Relaxed structures from a DFT study of interstitial Cr in AlP (F-43m)

They can include metastable forms and reference structures, such as a clean host or a free molecule. Learned potentials proposed many of the starting structures, and made any amorphous part.

A periodic cell (Al27CrP27, charge +4, net moment 2 μB), relaxed in r2SCAN with forces of up to 0.17 eV/Å left:
55
Lattice="-8.2175 0 8.2175 0 8.2175 8.2175 -8.2175 8.2175 0" pbc="T T T"
Al -0.084 0.091 0.095
Al -2.686 2.714 0.079
Al -5.49 5.487 0.197
Al -2.684 0.09 2.668
Al -0.076 2.699 2.685
Al -5.478 2.758 2.772
Al -8.211 5.485 2.785
Al -2.768 5.477 2.775
Al -5.495 8.211 2.787
P -4.127 4.12 4.131
P -6.859 6.851 4.133
P -9.595 9.595 4.146
Al -5.494 0.16 5.49
Al -8.212 2.756 5.505
Al -2.768 2.758 5.478
Al -10.811 5.496 5.487
Al -5.492 5.484 5.493
Al -0.175 5.5 5.493
Al -8.213 8.21 5.486
Al -2.768 8.215 5.501
Al -5.491 10.835 5.493
P -6.857 4.119 6.856
P -9.586 6.878 6.886
P -4.124 6.852 6.851
P -12.314 9.602 6.883
P -6.883 9.593 6.874
P -9.613 12.311 6.876
Al -5.502 2.76 8.21
Al -8.212 5.479 8.209
Al -2.77 5.49 8.201
Al -5.481 8.217 8.195
Al -8.236 10.96 8.244
Al -10.957 8.232 8.254
P -9.593 4.156 9.607
P -12.315 6.882 9.634
P -6.883 6.889 9.566
P -15.042 9.596 9.611
P -9.603 9.607 9.6
P -4.15 9.603 9.586
P -12.316 12.313 9.573
P -6.882 12.309 9.631
P -9.598 15.031 9.602
Al -5.492 5.494 10.787
Al -8.244 8.236 10.945
Al -10.963 10.96 10.962
P -9.617 6.883 12.315
P -12.32 9.593 12.329
P -6.884 9.602 12.315
P -9.585 12.307 12.329
P -15.054 12.361 12.344
P -12.345 15.024 12.345
Cr -13.711 13.716 13.705
P -9.606 9.6 15.061
P -12.364 12.356 15.079
P -15.061 15.02 15.084

A periodic cell (Al27CrP27, charge +4, net moment 4 μB), relaxed in r2SCAN with forces of up to 0.15 eV/Å left:
55
Lattice="-8.2175 0 8.2175 0 8.2175 8.2175 -8.2175 8.2175 0" pbc="T T T"
Al -0.08 0.079 0.073
Al -2.705 2.729 0.06
Al -5.504 5.491 0.164
Al -2.693 0.078 2.682
Al -0.073 2.723 2.692
Al -5.484 2.758 2.771
Al -8.213 5.486 2.769
Al -2.766 5.496 2.771
Al -5.497 8.223 2.768
P -4.124 4.113 4.127
P -6.858 6.845 4.126
P -9.595 9.598 4.142
Al -5.491 0.139 5.493
Al -8.21 2.759 5.496
Al -2.77 2.758 5.489
Al -10.821 5.489 5.483
Al -5.489 5.5 5.494
Al -0.164 5.488 5.502
Al -8.214 8.225 5.487
Al -2.763 8.224 5.501
Al -5.489 10.855 5.492
P -6.856 4.114 6.86
P -4.124 6.848 6.862
P -9.582 6.871 6.877
P -12.321 9.598 6.879
P -6.871 9.58 6.875
P -9.622 12.305 6.88
Al -5.494 2.758 8.213
Al -8.213 5.498 8.216
Al -2.767 5.487 8.216
Al -10.961 8.237 8.24
Al -5.482 8.228 8.219
Al -8.236 10.964 8.239
P -9.603 4.151 9.597
P -12.323 6.869 9.619
P -6.874 6.873 9.585
P -15.058 9.599 9.606
P -9.603 9.592 9.601
P -4.138 9.604 9.593
P -12.32 12.303 9.579
P -6.877 12.302 9.625
P -9.598 15.038 9.601
Al -5.481 5.488 10.818
Al -8.238 8.242 10.96
Al -10.963 10.963 10.968
P -9.613 6.873 12.324
P -12.326 9.575 12.33
P -6.876 9.597 12.322
P -9.576 12.303 12.324
P -12.323 15.039 12.341
P -15.068 12.336 12.352
Cr -13.718 13.738 13.697
P -9.606 9.604 15.06
P -12.345 12.347 15.075
P -15.077 15.039 15.092

A periodic cell (Al27CrP27, charge +2, net moment 4 μB), relaxed in r2SCAN with forces of up to 0.14 eV/Å left:
55
Lattice="-8.2175 0 8.2175 0 8.2175 8.2175 -8.2175 8.2175 0" pbc="T T T"
Al -8.201 8.204 0.014
Al -2.704 0.048 2.732
Al -5.486 8.142 2.731
Al -5.466 2.746 2.755
Al -2.717 5.444 2.752
P -4.092 4.098 4.124
P -6.856 6.804 4.127
P -9.554 9.608 4.13
Al -5.486 0.047 5.509
Al -5.471 5.444 5.491
Al -2.7 8.141 5.515
Al -8.203 8.205 5.455
Al -10.935 10.964 5.494
Al -10.868 5.64 5.585
Al -5.533 10.768 5.583
P -6.847 4.088 6.862
P -4.105 6.803 6.874
P -9.519 6.895 6.917
P -6.88 9.519 6.911
P -12.303 9.608 6.87
P -9.559 12.321 6.864
Al -10.917 2.714 8.215
Al -8.204 5.43 8.229
Al -10.982 8.206 8.229
Al -5.423 8.205 8.231
Al -13.704 10.931 8.246
Al -8.202 10.968 8.233
Al -10.918 13.694 8.248
Al -5.488 13.695 8.215
P -6.89 6.897 9.541
P -9.558 4.088 9.6
P -12.301 6.805 9.587
P -9.526 9.518 9.552
P -15.041 9.552 9.604
P -4.104 9.61 9.588
P -6.843 12.321 9.602
P -9.585 15.082 9.601
P -12.307 12.31 9.674
Al -5.541 5.642 10.875
Al -10.872 10.769 10.88
Al -8.238 13.7 10.943
Al -8.204 8.204 11.008
Al -16.386 10.928 10.951
P -9.551 6.802 12.336
P -12.311 9.51 12.34
P -6.855 9.61 12.331
P -14.947 12.307 12.349
Cr -12.314 12.319 12.339
P -9.677 12.312 12.328
P -12.312 15.119 12.338
Al -8.239 10.931 13.728
Al -16.384 13.695 13.735
P -12.318 12.31 15.007
P -9.58 9.55 15.076
P -15.04 15.08 15.076

A periodic cell (Al27CrP27), relaxed in r2SCAN with forces of up to 0.15 eV/Å left:
55
Lattice="-8.2175 0 8.2175 0 8.2175 8.2175 -8.2175 8.2175 0" pbc="T T T"
Al -2.74 5.477 2.743
P -4.108 4.107 4.112
P -6.848 6.843 4.103
P -9.587 9.586 4.114
Al -10.912 5.525 5.527
Al -5.478 5.476 5.48
Al -8.216 8.207 5.463
Al -5.531 10.898 5.536
Al -10.953 10.954 5.485
P -6.845 4.103 6.846
P -4.101 6.842 6.849
P -12.324 9.585 6.85
P -9.568 6.858 6.869
P -6.864 9.558 6.87
P -9.583 12.326 6.853
Al -8.218 0.011 8.217
Al -8.216 5.451 8.22
Al -10.974 8.206 8.221
Al -5.456 8.207 8.221
Al -13.687 10.954 8.235
Al -8.216 10.964 8.221
Al -10.948 13.691 8.239
P -9.59 4.104 9.594
P -12.335 6.843 9.591
P -6.864 6.859 9.571
P -15.067 9.593 9.588
P -9.568 9.558 9.573
P -4.109 9.587 9.592
P -12.317 12.33 9.626
P -6.851 12.327 9.588
P -9.582 15.082 9.581
Al -5.522 5.524 10.914
Al -10.903 10.899 10.904
Al -13.698 8.231 10.958
Al -8.216 8.206 10.979
Al -16.419 10.955 10.969
Al -5.481 10.954 10.958
Al -8.239 13.694 10.951
Al -10.957 16.417 10.963
P -9.588 6.843 12.336
P -12.329 9.625 12.325
P -6.847 9.586 12.328
P -15.025 12.33 12.338
Cr -12.329 12.344 12.326
P -9.628 12.334 12.317
P -12.327 15.033 12.329
Al -10.958 8.231 13.697
Al -8.234 10.957 13.689
Al -16.414 13.69 13.705
Al -13.694 16.417 13.698
P -12.338 12.334 15.031
P -9.59 9.594 15.066
P -15.073 15.079 15.073
Al -10.965 10.956 16.423
Al -13.705 13.693 16.418

A periodic cell (Al27CrP27, net moment 2 μB), relaxed in r2SCAN with forces of up to 0.13 eV/Å left:
55
Lattice="-8.2175 0 8.2175 0 8.2175 8.2175 -8.2175 8.2175 0" pbc="T T T"
Al -2.734 5.472 2.744
Al -5.478 8.217 2.749
Al -10.95 8.223 2.751
P -4.108 4.107 4.112
P -6.857 6.836 4.104
P -9.573 9.596 4.118
Al -10.906 5.545 5.522
Al -5.484 5.472 5.478
Al -8.22 8.201 5.463
Al -10.947 10.96 5.483
Al -5.561 10.874 5.561
P -6.856 4.102 6.843
P -4.106 6.834 6.848
P -12.323 9.597 6.845
P -9.569 6.859 6.875
P -6.873 9.534 6.889
P -9.573 12.327 6.852
Al -8.217 0.009 8.218
Al -8.217 5.451 8.22
Al -10.989 8.202 8.213
Al -5.443 8.2 8.23
Al -13.69 10.962 8.227
Al -8.218 10.96 8.222
Al -10.943 13.684 8.233
Al -5.491 13.684 8.206
P -9.58 4.102 9.596
P -12.33 6.835 9.591
P -6.866 6.86 9.567
P -9.563 9.536 9.557
P -15.057 9.59 9.589
P -4.11 9.597 9.596
P -12.315 12.328 9.618
P -6.861 12.328 9.589
P -9.59 15.087 9.581
Al -5.527 5.542 10.916
Al -10.876 10.881 10.882
Al -8.25 13.695 10.944
Al -8.214 8.202 10.979
Al -16.405 10.953 10.968
Al -5.486 10.961 10.958
P -9.579 6.836 12.335
P -12.328 9.629 12.329
P -6.86 9.597 12.324
P -15.011 12.323 12.348
P -9.639 12.329 12.308
Cr -12.329 12.352 12.325
P -12.327 15.079 12.327
Al -10.958 8.217 13.691
Al -5.482 8.224 13.69
Al -8.247 10.955 13.689
Al -16.403 13.691 13.711
P -12.34 12.327 15.033
P -9.596 9.591 15.066
P -15.063 15.085 15.072
Al -10.963 10.962 16.429

A periodic cell (Al27CrP27, net moment 4 μB), relaxed in r2SCAN with forces of up to 0.11 eV/Å left:
55
Lattice="-8.2175 0 8.2175 0 8.2175 8.2175 -8.2175 8.2175 0" pbc="T T T"
Al -2.745 5.475 2.749
Al -8.216 10.956 2.751
P -4.109 4.098 4.111
P -6.844 6.841 4.104
P -9.59 9.583 4.113
Al -5.47 5.475 5.476
Al -8.212 8.207 5.451
Al -10.953 10.949 5.486
Al -8.215 13.687 5.503
Al -10.866 5.539 5.574
Al -5.581 10.887 5.58
P -6.844 4.111 6.841
P -4.098 6.843 6.845
P -12.325 9.581 6.847
P -9.546 6.882 6.889
P -6.882 9.537 6.889
P -9.582 12.317 6.853
Al -8.213 0.01 8.224
Al -8.216 5.445 8.221
Al -10.986 8.205 8.224
Al -5.444 8.203 8.216
Al -13.687 10.958 8.218
Al -8.217 10.965 8.219
Al -2.745 10.954 8.221
Al -10.935 13.686 8.219
Al -5.501 13.689 8.22
P -6.888 6.885 9.549
P -9.593 4.111 9.597
P -12.334 6.842 9.594
P -9.549 9.537 9.553
P -15.06 9.606 9.592
P -4.11 9.583 9.592
P -12.313 12.345 9.59
P -6.852 12.317 9.588
P -9.581 15.077 9.579
Al -5.568 5.54 10.867
Al -10.859 10.885 10.854
Al -8.221 13.69 10.937
Al -13.698 8.225 10.958
Al -8.221 8.204 10.992
Al -5.481 10.948 10.956
Al -10.952 16.418 10.955
P -9.591 6.841 12.338
P -12.325 9.628 12.328
P -6.846 9.584 12.327
P -15.062 12.345 12.341
Cr -12.338 12.346 12.319
P -9.6 12.338 12.32
P -12.324 15.05 12.33
Al -10.953 8.225 13.699
Al -8.221 10.951 13.692
Al -13.702 16.418 13.702
P -9.589 9.598 15.07
P -12.335 12.34 15.058
P -15.075 15.077 15.077

A periodic cell (Al27CrP27, charge -2, net moment 2 μB), relaxed in r2SCAN with forces of up to 0.11 eV/Å left:
55
Lattice="-8.2175 0 8.2175 0 8.2175 8.2175 -8.2175 8.2175 0" pbc="T T T"
Al -5.48 8.213 2.736
P -4.106 4.101 4.11
P -6.853 6.845 4.109
P -9.578 9.59 4.104
Al -5.478 5.473 5.482
Al -13.692 8.205 5.487
Al -8.225 8.212 5.484
Al -2.732 8.211 5.479
Al -10.949 10.942 5.487
Al -5.485 10.938 5.474
Al -8.211 13.698 5.511
P -9.596 6.845 6.845
P -6.847 9.58 6.85
P -6.851 4.103 6.854
P -4.105 6.845 6.855
P -12.33 9.584 6.85
P -9.579 12.319 6.856
Al -8.22 5.482 8.223
Al -10.965 8.208 8.214
Al -5.479 8.212 8.229
Al -0.013 8.216 8.227
Al -13.696 10.942 8.23
Al -8.213 10.944 8.22
Al -10.95 13.683 8.226
Al -5.512 13.711 8.222
P -9.593 4.114 9.586
P -12.333 6.847 9.585
P -6.842 6.843 9.597
P -15.079 9.592 9.602
P -9.584 9.573 9.592
P -4.102 9.596 9.577
P -12.321 12.317 9.595
P -6.852 12.321 9.586
P -9.589 15.058 9.591
Al -8.216 2.76 10.968
Al -10.955 5.482 10.96
Al -8.205 8.205 10.972
Al -2.735 8.214 10.95
Al -10.957 10.944 10.963
Al -5.482 10.942 10.954
Al -13.667 13.696 10.959
Al -8.224 13.684 10.956
P -9.579 6.843 12.337
P -12.328 9.58 12.329
P -6.843 9.582 12.337
P -15.079 12.322 12.308
P -9.594 12.32 12.327
P -12.301 15.127 12.29
Al -8.224 10.943 13.697
Cr -13.699 13.706 13.7
Al -10.959 13.709 13.667
P -9.603 9.596 15.074
P -12.331 12.332 15.07
P -15.104 15.13 15.101
Al -10.972 10.982 16.423

A periodic cell (Al27CrP27, charge -1, net moment 3 μB), relaxed in r2SCAN:
55
Lattice="-8.2175 0 8.2175 0 8.2175 8.2175 -8.2175 8.2175 0" pbc="T T T"
Al -0.016 0.027 0.019
Al -5.51 5.498 0.027
Al -2.723 0.028 2.723
Al -2.74 5.478 2.744
Al -5.478 8.21 2.742
P -4.11 4.102 4.109
P -6.851 6.845 4.11
P -9.572 9.602 4.11
Al -10.943 5.505 5.448
Al -5.479 5.47 5.482
Al -0.02 5.5 5.512
Al -8.221 8.212 5.48
Al -2.737 8.211 5.485
Al -10.958 10.945 5.486
Al -5.484 10.893 5.48
P -9.591 6.848 6.846
P -12.331 9.572 6.841
P -6.85 4.103 6.854
P -4.108 6.844 6.855
P -6.859 9.575 6.861
P -9.589 12.32 6.854
Al -8.221 5.48 8.218
Al -10.964 8.204 8.213
Al -5.48 8.208 8.225
Al -13.686 10.945 8.216
Al -8.223 10.949 8.224
Al -2.754 10.964 8.216
Al -10.951 13.686 8.228
P -9.59 4.112 9.587
P -12.327 6.846 9.591
P -6.853 6.845 9.589
P -15.059 9.598 9.602
P -9.588 9.576 9.592
P -4.117 9.599 9.578
P -12.321 12.319 9.593
P -6.857 12.319 9.59
P -9.586 15.072 9.589
Al -5.45 5.5 10.938
Al -8.21 8.205 10.97
Al -10.953 10.95 10.96
Al -5.49 10.944 10.965
Al -16.427 10.964 10.959
Al -8.226 13.687 10.956
P -9.589 6.848 12.331
P -12.318 9.576 12.323
P -6.842 9.571 12.343
P -15.067 12.322 12.329
P -9.59 12.322 12.328
P -12.279 15.117 12.266
Al -8.216 10.946 13.694
Cr -13.695 13.699 13.7
Al -13.693 16.391 13.699
P -9.602 9.602 15.068
P -12.334 12.325 15.063
P -15.119 15.113 15.122

A periodic cell (Al27CrP27, charge +1, net moment 5 μB), relaxed in r2SCAN with forces of up to 0.14 eV/Å left:
55
Lattice="-8.2175 0 8.2175 0 8.2175 8.2175 -8.2175 8.2175 0" pbc="T T T"
Al -2.715 2.715 0.016
Al -5.473 5.471 0.015
Al -8.202 8.201 0.013
Al -8.203 5.471 2.743
Al -10.933 8.21 2.744
Al -5.473 8.196 2.744
Al -8.204 10.932 2.744
Al -5.461 2.728 2.755
Al -2.727 5.461 2.754
P -4.093 4.097 4.123
P -6.833 6.832 4.124
P -9.572 9.578 4.126
Al -8.203 2.715 5.501
Al -5.462 5.461 5.489
Al -13.689 8.21 5.5
Al -8.2 8.203 5.464
Al -2.715 8.195 5.5
Al -10.942 10.944 5.49
Al -8.204 13.689 5.501
Al -10.843 5.565 5.592
Al -5.553 10.844 5.583
P -6.832 4.099 6.857
P -4.098 6.832 6.859
P -9.523 6.883 6.912
P -6.873 9.533 6.903
P -12.307 9.578 6.86
P -9.572 12.31 6.859
Al -8.203 5.43 8.231
Al -10.971 8.203 8.234
Al -5.433 8.204 8.23
Al -13.69 10.932 8.227
Al -8.202 10.967 8.233
Al -10.932 13.689 8.227
P -6.885 6.885 9.549
P -9.575 4.098 9.604
P -12.31 6.832 9.602
P -9.534 9.534 9.562
P -15.052 9.572 9.598
P -4.097 9.58 9.602
P -12.315 12.317 9.608
P -6.832 12.312 9.603
P -9.573 15.056 9.599
Al -5.562 5.566 10.869
Al -10.854 10.847 10.88
Al -8.204 8.205 11
P -9.574 6.832 12.336
P -12.312 9.581 12.339
P -6.832 9.58 12.337
P -15.04 12.316 12.337
Cr -12.316 12.327 12.341
P -9.585 12.317 12.342
P -12.311 15.05 12.339
P -9.572 9.571 15.08
P -12.31 12.316 15.069
P -15.05 15.056 15.079

A periodic cell (Al27CrP27, charge +3, net moment 3 μB), relaxed in r2SCAN with forces of up to 0.16 eV/Å left:
55
Lattice="-8.2175 0 8.2175 0 8.2175 8.2175 -8.2175 8.2175 0" pbc="T T T"
Al -0.085 0.084 0.074
Al -2.705 2.72 0.062
Al -5.495 5.493 0.167
Al -2.692 0.083 2.679
Al -0.075 2.714 2.689
Al -5.479 2.757 2.772
Al -8.208 5.484 2.776
Al -2.765 5.481 2.77
Al -5.493 8.208 2.774
P -4.124 4.122 4.126
P -6.854 6.851 4.129
P -9.593 9.597 4.148
Al -5.492 0.151 5.493
Al -8.21 2.755 5.502
Al -2.77 2.759 5.484
Al -10.819 5.489 5.49
Al -5.49 5.482 5.494
Al -0.167 5.49 5.494
Al -8.208 8.209 5.49
Al -2.769 8.208 5.497
Al -5.49 10.844 5.494
P -6.859 4.123 6.86
P -9.582 6.877 6.882
P -4.127 6.853 6.857
P -12.319 9.604 6.881
P -6.872 9.585 6.877
P -9.62 12.312 6.878
Al -5.499 2.758 8.21
Al -8.214 5.484 8.217
Al -2.774 5.486 8.21
Al -10.955 8.234 8.244
Al -5.485 8.211 8.214
Al -8.232 10.96 8.237
P -9.603 4.15 9.597
P -12.316 6.878 9.619
P -6.881 6.88 9.586
P -15.053 9.597 9.607
P -9.601 9.61 9.6
P -4.144 9.602 9.591
P -12.324 12.31 9.581
P -6.873 12.311 9.624
P -9.598 15.038 9.601
Al -5.489 5.489 10.816
Al -8.243 8.238 10.956
Al -10.964 10.958 10.97
P -9.614 6.879 12.317
P -12.325 9.583 12.329
P -6.878 9.604 12.32
P -9.576 12.309 12.328
P -12.324 15.042 12.344
P -15.066 12.336 12.356
Cr -13.72 13.746 13.697
P -9.61 9.602 15.055
P -12.347 12.348 15.073
P -15.076 15.042 15.092

A periodic cell (Al27CrP27, charge +2, net moment 4 μB), relaxed in r2SCAN:
55
Lattice="-8.2175 0 8.2175 0 8.2175 8.2175 -8.2175 8.2175 0" pbc="T T T"
P -4.07 4.096 4.065
P -6.847 6.844 4.067
P -9.561 9.554 4.077
Cr -5.461 2.773 5.455
Al -5.463 5.583 5.454
Al -8.193 8.207 5.462
Al -10.834 10.943 5.456
P -9.578 6.834 6.808
P -4.078 6.839 6.842
P -12.309 9.538 6.825
P -6.83 9.568 6.824
P -9.56 12.32 6.845
P -6.849 4.09 6.853
Al -8.244 5.532 8.242
Al -10.909 8.166 8.232
Al -5.465 8.209 8.187
Al -8.192 10.927 8.187
Al -10.931 13.682 8.205
Al -13.675 10.941 8.306
P -9.567 4.073 9.565
P -12.331 6.829 9.558
P -6.808 6.833 9.573
P -15.059 9.558 9.578
P -9.566 9.577 9.565
P -4.08 9.555 9.553
P -12.289 12.32 9.581
P -6.853 12.322 9.555
P -9.572 15.056 9.564
Al -5.46 10.945 10.825
Al -10.89 5.532 10.888
Al -13.671 8.21 10.943
Al -8.23 8.167 10.903
Al -10.947 10.922 10.944
Al -13.679 13.662 10.948
Al -8.213 13.684 10.927
Al -10.937 16.41 10.933
Al -16.407 10.938 10.952
P -9.562 6.833 12.327
P -6.828 9.54 12.306
P -12.31 9.568 12.311
P -15.043 12.304 12.309
P -9.583 12.319 12.286
P -12.293 15.031 12.292
Al -10.947 8.207 13.673
Al -13.679 10.932 13.677
Al -8.306 10.946 13.677
Al -16.407 13.66 13.674
Al -10.949 13.662 13.677
Al -13.677 16.3 13.675
P -12.313 12.305 15.04
P -9.581 9.557 15.056
P -15.063 15.031 15.058
Al -10.952 10.941 16.401
Al -13.679 13.66 16.402
Al -16.42 16.411 16.417

A periodic cell (Al27CrP27, charge +1, net moment 5 μB), relaxed in r2SCAN with forces of up to 0.18 eV/Å left:
55
Lattice="-8.2175 0 8.2175 0 8.2175 8.2175 -8.2175 8.2175 0" pbc="T T T"
Al -8.215 8.212 0.005
Al -8.216 5.48 2.739
Al -10.953 8.212 2.744
Al -5.467 8.216 2.751
Al -8.205 10.948 2.752
P -4.081 4.128 4.093
P -6.852 6.854 4.103
P -9.574 9.572 4.108
Cr -5.48 2.729 5.482
Al -5.469 5.547 5.485
Al -8.205 8.214 5.489
Al -2.736 8.218 5.482
Al -10.882 10.949 5.488
Al -5.472 10.948 5.482
Al -8.204 13.682 5.481
P -9.583 6.84 6.841
P -6.863 4.135 6.875
P -4.089 6.854 6.867
P -12.295 9.559 6.88
P -6.84 9.583 6.852
P -9.572 12.332 6.865
Al -5.475 8.216 8.22
Al -8.205 10.944 8.218
Al -2.742 10.955 8.214
Al -10.945 13.693 8.23
Al -8.245 5.501 8.257
Al -10.922 8.175 8.254
Al -13.689 10.95 8.291
P -9.582 4.086 9.594
P -12.334 6.839 9.593
P -6.831 6.841 9.595
P -15.067 9.572 9.599
P -9.582 9.59 9.591
P -4.095 9.576 9.584
P -12.309 12.332 9.602
P -6.855 12.34 9.577
P -9.584 15.069 9.593
Al -10.923 5.496 10.933
Al -8.244 8.178 10.932
Al -5.473 10.959 10.884
Al -10.956 10.946 10.967
Al -13.693 13.68 10.969
P -9.582 6.841 12.343
P -12.32 9.584 12.333
P -6.874 9.573 12.298
P -15.059 12.318 12.333
P -9.593 12.338 12.317
P -12.317 15.056 12.32
Al -8.283 10.958 13.7
Al -10.961 13.686 13.7
Al -13.698 16.371 13.696
P -9.588 9.579 15.078
P -12.324 12.321 15.064
P -15.072 15.06 15.075
Al -13.688 13.688 16.425

A periodic cell (Al64CrP64, charge +2, net moment 4 μB), relaxed in r2SCAN:
129
Lattice="-10.9567 0 10.9567 0 10.9567 10.9567 -10.9567 10.9567 0" pbc="T T T"
Al -8.217 10.96 2.742
P -4.088 4.112 4.088
P -6.865 6.864 4.094
P -9.59 9.586 4.103
P -12.31 12.31 4.101
Cr -5.477 2.779 5.476
Al -5.479 5.601 5.479
Al -8.223 8.239 5.482
Al -10.941 10.948 5.485
Al -13.588 13.699 5.481
Al -8.212 13.691 5.482
P -9.594 6.853 6.834
P -12.325 9.581 6.841
P -6.848 9.592 6.848
P -9.585 12.323 6.85
P -6.867 4.109 6.871
P -4.094 6.864 6.864
P -15.065 12.291 6.853
P -12.307 15.075 6.866
Al -10.961 8.215 8.225
Al -5.481 8.239 8.222
Al -8.22 10.954 8.22
Al -10.94 13.685 8.226
Al -5.482 13.691 8.212
Al -13.688 16.436 8.227
Al -8.217 16.428 8.217
Al -10.956 19.173 8.222
Al -8.264 5.55 8.267
Al -13.656 10.911 8.26
Al -16.433 13.698 8.33
P -9.582 4.097 9.582
P -12.327 6.841 9.588
P -6.833 6.854 9.596
P -15.075 9.581 9.591
P -9.588 9.58 9.588
P -4.102 9.586 9.589
P -17.814 12.31 9.606
P -12.324 12.328 9.592
P -6.85 12.323 9.584
P -15.048 15.076 9.609
P -9.59 15.067 9.59
P -12.327 17.804 9.587
Al -5.484 10.949 10.94
Al -8.226 13.686 10.939
Al -10.957 5.482 10.958
Al -13.69 8.216 10.953
Al -8.224 8.216 10.963
Al -16.43 10.949 10.975
Al -10.956 10.946 10.957
Al -19.174 13.697 10.975
Al -13.69 13.686 10.976
Al -16.437 16.433 10.978
Al -10.958 16.435 10.957
Al -13.692 19.173 10.959
Al -8.223 19.173 10.956
Al -10.957 21.91 10.957
P -12.333 4.097 12.332
P -9.588 6.841 12.328
P -15.082 6.855 12.32
P -17.813 9.587 12.325
P -12.326 9.582 12.326
P -6.839 9.581 12.325
P -20.547 12.325 12.326
P -15.065 12.323 12.331
P -9.591 12.329 12.324
P -4.101 12.309 12.309
P -17.804 15.061 12.333
P -12.324 15.067 12.325
P -6.867 15.077 12.306
P -15.059 17.802 12.325
P -9.589 17.804 12.326
P -12.329 20.548 12.328
Al -13.648 5.551 13.648
Al -5.48 13.701 13.584
Al -16.434 8.239 13.692
Al -10.953 8.218 13.69
Al -8.257 10.912 13.655
Al -13.695 10.953 13.696
Al -21.898 13.697 13.699
Al -16.433 13.691 13.703
Al -10.974 13.687 13.691
Al -19.173 16.429 13.699
Al -13.698 16.428 13.699
Al -8.227 16.437 13.687
Al -16.44 19.15 13.692
Al -10.959 19.174 13.692
Al -13.695 21.906 13.695
P -9.607 15.077 15.049
P -12.32 6.854 15.081
P -15.068 9.592 15.067
P -9.589 9.582 15.075
P -17.807 12.325 15.066
P -12.33 12.323 15.066
P -6.849 12.291 15.065
P -20.54 15.062 15.069
P -15.065 15.063 15.065
P -17.805 17.795 15.068
P -12.325 17.802 15.06
P -15.051 20.514 15.05
Al -13.692 8.239 16.434
Al -10.974 10.949 16.43
Al -16.436 10.963 16.436
Al -13.703 13.691 16.434
Al -8.327 13.7 16.435
Al -21.895 16.433 16.435
Al -16.435 16.422 16.436
Al -10.977 16.433 16.437
Al -19.179 19.151 16.432
Al -13.691 19.151 16.44
Al -16.435 21.788 16.437
P -12.325 9.587 17.812
P -15.066 12.325 17.806
P -9.605 12.31 17.814
P -17.807 15.063 17.807
P -12.332 15.062 17.804
P -20.547 17.803 17.812
P -15.067 17.795 17.804
P -17.821 20.514 17.822
Al -13.698 10.96 19.174
Al -10.974 13.697 19.174
Al -13.699 16.429 19.173
Al -16.431 19.15 19.18
Al -19.177 21.906 19.177
P -12.325 12.325 20.547
P -15.069 15.062 20.539
P -17.812 17.803 20.546
P -20.543 20.548 20.542
Al -13.698 13.697 21.897
Al -16.435 16.434 21.894
